Monoclinic Ir2SiGeP2 from first principles

Ir2SiGeP2 was modelled from IrGeP (Pmn21) by making a 1 + 1 superlattice of Ge and Si (001) planes (on the ordered crystal's own axes).

Structure relaxed by r2SCAN in the program VASP. Also run on that structure: the hybrid HSE06 (VASP). Relaxed separately: PBEsol (VASP).

Computing times, on virtual CPUs of a shared Intel Xeon server
Method | k-points | One run
r2SCAN (VASP) | 8×4×4 | not given
r2SCAN (GPAW) | 8×4×4 | 2.2 min on 2 CPUs
PBEsol (VASP) | 8×4×4 | not given
mBEEF (VASP) | 8×4×4 | not given
mBJ (VASP) | 8×4×4 | not given
HSE06 (VASP) | 5×3×2 | not given
r2SCAN0 (VASP) | 5×3×3 | not given
One run is the wall time to compute the 6-atom cell from scratch, at fixed geometry with those k-points, plus any analysis of its bands, orbitals and charges, which differs between methods. Semilocal runs correct the energies, forces and stresses of r2SCAN0 (VASP) for a coarse k-mesh, and a single run's time leaves them out.

Spin-orbit coupling is left out of the properties listed below, though the crystal holds Ir. The formation energy's elemental references include orthorhombic P.

The crystal is monoclinic (Pm). Its primitive cell in JSON:
{"lattice_angstrom": [[2.8865, 0.0, 0.0], [0.0, 5.3363, 0.0325], [0.0, 0.0365, 6.0656]], "species": ["P", "P", "Si", "Ge", "Ir", "Ir"], "fractional": [[0.0, 0.9124, 0.6278], [0.5, 0.0819, 0.1332], [0.0, 0.5894, 0.374], [0.5, 0.4103, 0.8721], [0.0, 0.7685, 0.0091], [0.5, 0.2374, 0.4963]]}

Property | Method and value
Band gap (eV) | r2SCAN gives 0.11, HSE06 gives 0.45, PBEsol gives 0.00
Formation energy (eV/atom) | r2SCAN gives −0.587, PBEsol gives −0.591
Volume per atom (Å³) | r2SCAN gives 15.57, PBEsol gives 15.35
Bulk modulus (GPa) | r2SCAN gives 194, PBEsol gives 197
Shear modulus (GPa) | r2SCAN gives 133, PBEsol gives 121
Debye temperature from elasticity (K) | r2SCAN gives 489, PBEsol gives 465

Local-orbital BLYP in the program SIESTA disagrees on the formation energy, giving −0.409 eV/atom.

At 0 K, PBEsol finds no imaginary vibration at the zone centre.